Relaxed structures: FeRhNi2

Films of FeRhNi2 with (100) faces were cut to different thicknesses. Each has the bulk's composition, and bare surfaces. Indices refer to the conventional cell of the ordered crystal (I4/mmm). On the tetragonal axes of the simpler crystal in which Fe and Rh aren't told apart, (100) is of the type {110}. The in-plane lattice was held at the bulk's, and all atoms relaxed.

The (100) surface of FeRhNi2 (I4/mmm), 3.6 Å film, spin-polarized, relaxed in PBEsol:
8
Lattice="3.5653 0 0 0 7.2865 0 0 0 14.7827" pbc="T T F"
Rh 1.783 0 6.519
Ni 0 1.813 6.607
Fe 1.783 3.643 6.585
Ni 0 5.474 6.607
Fe 0 0 8.197
Ni 1.783 1.83 8.176
Ni 1.783 5.456 8.176
Rh 0 3.643 8.264

The (100) surface of FeRhNi2 (I4/mmm), 3.6 Å film, spin-polarized, relaxed in r2SCAN:
8
Lattice="3.599 0 0 0 7.3318 0 0 0 14.7827" pbc="T T F"
Rh 1.8 0 6.478
Ni 0 1.853 6.606
Fe 1.8 3.666 6.613
Ni 0 5.479 6.606
Fe 0 0 8.169
Ni 1.8 1.813 8.177
Ni 1.8 5.519 8.177
Rh 0 3.666 8.305

The (100) surface of FeRhNi2 (I4/mmm), 5.3 Å film, spin-polarized, relaxed in PBEsol:
12
Lattice="3.5653 0 0 0 7.2865 0 0 0 16.5653" pbc="T T F"
Rh 1.783 0 6.492
Fe 1.783 3.643 6.513
Ni 0 1.813 6.612
Ni 0 5.474 6.612
Fe 0 0 8.283
Ni 1.783 1.826 8.283
Rh 0 3.643 8.283
Ni 1.783 5.46 8.283
Ni 0 1.813 9.954
Ni 0 5.474 9.954
Rh 1.783 0 10.073
Fe 1.783 3.643 10.052

The (100) surface of FeRhNi2 (I4/mmm), 5.3 Å film, spin-polarized, relaxed in r2SCAN:
12
Lattice="3.599 0 0 0 7.3318 0 0 0 16.5653" pbc="T T F"
Rh 1.8 0 6.434
Fe 1.8 3.666 6.521
Ni 0 1.817 6.589
Ni 0 5.515 6.589
Fe 0 0 8.283
Ni 1.8 1.802 8.283
Rh 0 3.666 8.283
Ni 1.8 5.53 8.283
Ni 0 1.817 9.977
Fe 1.8 3.666 10.045
Ni 0 5.515 9.977
Rh 1.8 0 10.132

The (100) surface of FeRhNi2 (I4/mmm), 7.1 Å film, spin-polarized, relaxed in PBEsol:
16
Lattice="3.5653 0 0 0 7.2865 0 0 0 18.348" pbc="T T F"
Rh 1.783 0 6.5
Fe 1.783 3.643 6.531
Ni 0 1.8 6.61
Ni 0 5.486 6.61
Rh 0 3.643 8.234
Fe 0 0 8.252
Ni 1.783 1.82 8.281
Ni 1.783 5.466 8.281
Rh 1.783 0 10.114
Ni 0 1.823 10.067
Fe 1.783 3.643 10.096
Ni 0 5.464 10.067
Ni 1.783 1.843 11.738
Ni 1.783 5.444 11.738
Fe 0 0 11.817
Rh 0 3.643 11.848

The (100) surface of FeRhNi2 (I4/mmm), 7.1 Å film, spin-polarized, relaxed in r2SCAN:
16
Lattice="3.599 0 0 0 7.3318 0 0 0 18.348" pbc="T T F"
Rh 1.8 0 6.45
Fe 1.8 3.666 6.528
Ni 0 1.798 6.59
Ni 0 5.533 6.59
Rh 0 3.666 8.225
Fe 0 0 8.253
Ni 1.8 1.824 8.273
Ni 1.8 5.508 8.273
Rh 1.8 0 10.123
Ni 0 1.842 10.075
Fe 1.8 3.666 10.095
Ni 0 5.49 10.075
Fe 0 0 11.82
Ni 1.8 1.868 11.758
Ni 1.8 5.464 11.758
Rh 0 3.666 11.898

The (100) surface of FeRhNi2 (I4/mmm), 8.9 Å film, spin-polarized, relaxed in PBEsol:
20
Lattice="3.5653 0 0 0 7.2865 0 0 0 20.1307" pbc="T T F"
Rh 1.783 0 6.51
Fe 1.783 3.643 6.513
Ni 0 1.803 6.611
Ni 0 5.483 6.611
Rh 0 3.643 8.245
Fe 0 0 8.26
Ni 1.783 1.833 8.293
Ni 1.783 5.453 8.293
Rh 1.783 0 10.065
Ni 0 1.83 10.065
Fe 1.783 3.643 10.065
Ni 0 5.457 10.065
Ni 1.783 1.833 11.837
Ni 1.783 5.453 11.837
Fe 0 0 11.871
Rh 0 3.643 11.886
Ni 0 1.803 13.52
Ni 0 5.483 13.52
Rh 1.783 0 13.621
Fe 1.783 3.643 13.617

The (100) surface of FeRhNi2 (I4/mmm), 8.9 Å film, spin-polarized, relaxed in r2SCAN:
20
Lattice="3.599 0 0 0 7.3318 0 0 0 20.1307" pbc="T T F"
Rh 1.8 0 6.439
Fe 1.8 3.666 6.517
Ni 0 1.804 6.583
Ni 0 5.528 6.583
Fe 0 0 8.248
Rh 0 3.666 8.236
Ni 1.8 1.831 8.27
Ni 1.8 5.5 8.27
Rh 1.8 0 10.065
Ni 0 1.839 10.065
Fe 1.8 3.666 10.065
Ni 0 5.493 10.065
Fe 0 0 11.883
Ni 1.8 1.831 11.861
Rh 0 3.666 11.895
Ni 1.8 5.5 11.861
Ni 0 1.804 13.548
Ni 0 5.528 13.548
Fe 1.8 3.666 13.613
Rh 1.8 0 13.692
